Relaxed structures: Cd6SSe4Te

In Cd6SSe4Te, every Cd atom was replaced by Mg, Zn, Hg or Pb. Each began in the structure of Cd6SSe4Te, and the atoms and the lattice relaxed within its symmetry.

Hg6SSe4Te (P3m1), held on the lattice of Cd6SSe4Te, relaxed in PBE:
{"group": "P3m1", "cell": {"a": 4.399, "c": 21.58}, "sites": [["Hg", "1a", 0, 0, 0.007], ["Hg", "1a", 0, 0, 0.3249], ["Hg", "1a", 0, 0, 0.6771], ["Hg", "1c", "2/3", "1/3", 0.1593], ["Hg", "1c", "2/3", "1/3", 0.4912], ["Hg", "1c", "2/3", "1/3", 0.8416], ["S", "1a", 0, 0, 0.1268], ["Se", "1a", 0, 0, 0.4499], ["Se", "1a", 0, 0, 0.8004], ["Se", "1c", "2/3", "1/3", 0.2845], ["Se", "1c", "2/3", "1/3", 0.9659], ["Te", "1c", "2/3", "1/3", 0.6231]]}
